Relaxed structures: HfSeTe

In HfSeTe, every Hf atom was replaced by Zr or Sn. Each began in the structure of HfSeTe, and the atoms and the lattice relaxed within its symmetry.

ZrSeTe (P3m1), relaxed in PBE+D3(BJ) (VASP):
{"group": "P3m1", "cell": {"a": 3.809, "c": 18.994}, "sites": [["Se", "1a", 0, 0, 0.2431], ["Se", "1a", 0, 0, 0.91], ["Se", "1c", "2/3", "1/3", 0.7602], ["Te", "1a", 0, 0, 0.5803], ["Te", "1c", "2/3", "1/3", 0.0897], ["Te", "1c", "2/3", "1/3", 0.4232], ["Zr", "1b", "1/3", "2/3", 0.3235], ["Zr", "1b", "1/3", "2/3", 0.6802], ["Zr", "1b", "1/3", "2/3", 0.9898]]}

SnSeTe (P3m1), relaxed in PBE+D3(BJ) (VASP):
{"group": "P3m1", "cell": {"a": 4.079, "c": 17.003}, "sites": [["Se", "1a", 0, 0, 0.2321], ["Se", "1a", 0, 0, 0.9], ["Se", "1c", "2/3", "1/3", 0.7711], ["Sn", "1b", "1/3", "2/3", 0.3242], ["Sn", "1b", "1/3", "2/3", 0.681], ["Sn", "1b", "1/3", "2/3", 0.9907], ["Te", "1a", 0, 0, 0.5731], ["Te", "1c", "2/3", "1/3", 0.0961], ["Te", "1c", "2/3", "1/3", 0.4317]]}
